Relaxed structures: InGa5BAs7

In InGa5BAs7, one In atom in 4 was replaced by Cd, Sn or Er. All runs used one cell of 56 atoms, in which the atoms and the lattice relaxed.

InGa5BAs7 (R3m), relaxed in PBEsol:
{"group": "R3m", "cell": {"a": 3.96, "c": 68.357}, "sites": [["As", "3a", 0, 0, 0.109], ["As", "3a", 0, 0, 0.2506], ["As", "3a", 0, 0, 0.3943], ["As", "3a", 0, 0, 0.5292], ["As", "3a", 0, 0, 0.6797], ["As", "3a", 0, 0, 0.8236], ["As", "3a", 0, 0, 0.965], ["B", "3a", 0, 0, 0.8538], ["Ga", "3a", 0, 0, 0.0008], ["Ga", "3a", 0, 0, 0.1447], ["Ga", "3a", 0, 0, 0.2861], ["Ga", "3a", 0, 0, 0.4301], ["Ga", "3a", 0, 0, 0.7155], ["In", "3a", 0, 0, 0.5675]]}

Cd substituting for In in InGa5BAs7 (R3m), 1 in 4, spin-polarized, relaxed in PBEsol:
{"group": "R3m", "cell": {"a": 7.889, "c": 68.653}, "sites": [["As", "3a", 0, 0, 0.1088], ["As", "3a", 0, 0, 0.2505], ["As", "3a", 0, 0, 0.3946], ["As", "3a", 0, 0, 0.5286], ["As", "3a", 0, 0, 0.6797], ["As", "3a", 0, 0, 0.8237], ["As", "3a", 0, 0, 0.9656], ["As", "9b", 0.0004, 0.5002, 0.3944], ["As", "9b", 0.0004, 0.5002, 0.9652], ["As", "9b", 0.0011, 0.5006, 0.8235], ["As", "9b", 0.0014, 0.5007, 0.5291], ["As", "9b", 0.0084, 0.5042, 0.2511], ["As", "9b", 0.1668, 0.3336, 0.4424], ["As", "9b", 0.1669, 0.3337, 0.0133], ["B", "3a", 0, 0, 0.8539], ["B", "9b", 0.1684, 0.3368, 0.1868], ["Cd", "3a", 0, 0, 0.5656], ["Ga", "3a", 0, 0, 0.0011], ["Ga", "3a", 0, 0, 0.1443], ["Ga", "3a", 0, 0, 0.286], ["Ga", "3a", 0, 0, 0.4302], ["Ga", "3a", 0, 0, 0.7154], ["Ga", "9b", 0.0004, 0.5002, 0.43], ["Ga", "9b", 0.0005, 0.5003, 0.0009], ["Ga", "9b", 0.1667, 0.3334, 0.478], ["Ga", "9b", 0.1668, 0.3336, 0.0489], ["Ga", "9b", 0.1673, 0.3346, 0.6196], ["In", "9b", 0.0046, 0.5023, 0.5675]]}

Sn substituting for In in InGa5BAs7 (R3m), 1 in 4, relaxed in PBEsol:
{"group": "R3m", "cell": {"a": 7.935, "c": 68.381}, "sites": [["As", "3a", 0, 0, 0.1088], ["As", "3a", 0, 0, 0.2512], ["As", "3a", 0, 0, 0.3944], ["As", "3a", 0, 0, 0.5287], ["As", "3a", 0, 0, 0.6798], ["As", "3a", 0, 0, 0.8237], ["As", "3a", 0, 0, 0.9646], ["As", "9b", 0.0001, 0.5, 0.1091], ["As", "9b", 0.0001, 0.5001, 0.3944], ["As", "9b", 0.0003, 0.5002, 0.6797], ["As", "9b", 0.001, 0.5005, 0.8237], ["As", "9b", 0.1668, 0.3336, 0.2985], ["As", "9b", 0.1691, 0.3382, 0.5836], ["As", "9b", 0.1709, 0.3419, 0.8622], ["B", "3a", 0, 0, 0.8538], ["B", "9b", 0.0151, 0.5075, 0.8539], ["Ga", "3a", 0, 0, 0.0007], ["Ga", "3a", 0, 0, 0.1445], ["Ga", "3a", 0, 0, 0.2866], ["Ga", "3a", 0, 0, 0.4302], ["Ga", "3a", 0, 0, 0.7156], ["Ga", "9b", 0.0002, 0.5001, 0.7156], ["Ga", "9b", 0.0004, 0.5002, 0.1449], ["Ga", "9b", 0.0004, 0.5002, 0.4302], ["Ga", "9b", 0.0018, 0.5009, 0.2862], ["Ga", "9b", 0.1669, 0.3337, 0.3344], ["In", "9b", 0.1704, 0.3409, 0.9003], ["Sn", "3a", 0, 0, 0.5677]]}
